Relaxed structures: Zr2Nb2C3

In Zr2Nb2C3, a fraction x of the Zr atoms was replaced by Al. Every composition used one cell of 7 atoms with 2 of these sites, and the atoms and the lattice relaxed.

Zr2Nb2C3 (C2/m), relaxed in PBEsol (our DFT code):
{"group": "C2/m", "cell": {"a": 10.856, "b": 3.246, "c": 5.504, "beta": 103.67}, "sites": [["C", "2a", 0, 0, 0], ["C", "4i", 0.2489, 0.5, 0.2544], ["Nb", "4i", 0.1398, 0, 0.3553], ["Zr", "4i", 0.1199, 0.5, 0.8637]]}

Zr2Nb2C3 (C2/m), relaxed in SOGGA11 (VASP):
{"group": "C2/m", "cell": {"a": 10.966, "b": 3.28, "c": 5.566, "beta": 104.05}, "sites": [["C", "2a", 0, 0, 0], ["C", "4i", 0.2493, 0.5, 0.256], ["Nb", "4i", 0.1419, 0, 0.3522], ["Zr", "4i", 0.1203, 0.5, 0.8669]]}

Zr2Nb2C3 (C2/m), relaxed in HSE06 (our DFT code):
{"group": "C2/m", "cell": {"a": 10.918, "b": 3.255, "c": 5.52, "beta": 104.15}, "sites": [["C", "2a", 0, 0, 0], ["C", "4i", 0.2494, 0.5, 0.2543], ["Nb", "4i", 0.1409, 0, 0.3533], ["Zr", "4i", 0.1198, 0.5, 0.8624]]}

ZrAlNb2C3 (Cm), relaxed in PBEsol (our DFT code):
{"group": "Cm", "cell": {"a": 10.396, "b": 3.181, "c": 5.432, "beta": 101.1}, "sites": [["Al", "2a", 0.3753, 0, 0.1156], ["C", "2a", 0.2538, 0.5, 0.2529], ["C", "2a", 0.2538, 0, 0.748], ["C", "2a", 0.4935, 0.5, 0.0202], ["Nb", "2a", 0.1365, 0, 0.3569], ["Nb", "2a", 0.365, 0.5, 0.637], ["Zr", "2a", 0.1221, 0.5, 0.8693]]}

ZrAlNb2C3 (Cm), relaxed in SOGGA11 (VASP):
{"group": "Cm", "cell": {"a": 10.51, "b": 3.204, "c": 5.495, "beta": 101.6}, "sites": [["Al", "2a", 0.1246, 0.5, 0.8877], ["C", "2a", 0.0059, 0, 0.9795], ["C", "2a", 0.2465, 0, 0.7449], ["C", "2a", 0.2469, 0.5, 0.2523], ["Nb", "2a", 0.1373, 0, 0.3593], ["Nb", "2a", 0.3622, 0.5, 0.6466], ["Zr", "2a", 0.3767, 0, 0.1297]]}

ZrAlNb2C3 (Cm), relaxed in HSE06 (our DFT code):
{"group": "Cm", "cell": {"a": 10.467, "b": 3.184, "c": 5.448, "beta": 101.71}, "sites": [["Al", "2a", 0.3756, 0, 0.1147], ["C", "2a", 0.2535, 0, 0.7497], ["C", "2a", 0.254, 0.5, 0.254], ["C", "2a", 0.494, 0.5, 0.0221], ["Nb", "2a", 0.1371, 0, 0.354], ["Nb", "2a", 0.3634, 0.5, 0.6399], ["Zr", "2a", 0.1224, 0.5, 0.8656]]}

Al2Nb2C3 (C2/m), relaxed in PBEsol (our DFT code):
{"group": "C2/m", "cell": {"a": 9.893, "b": 3.107, "c": 5.305, "beta": 97.79}, "sites": [["Al", "4i", 0.1259, 0.5, 0.8858], ["C", "2a", 0, 0, 0], ["C", "4i", 0.2495, 0.5, 0.2476], ["Nb", "4i", 0.1296, 0, 0.3638]]}

Al2Nb2C3 (C2/m), relaxed in HSE06 (our DFT code):
{"group": "C2/m", "cell": {"a": 9.893, "b": 3.114, "c": 5.313, "beta": 97.8}, "sites": [["Al", "4i", 0.1262, 0.5, 0.8869], ["C", "2a", 0, 0, 0], ["C", "4i", 0.2488, 0.5, 0.2483], ["Nb", "4i", 0.13, 0, 0.3619]]}
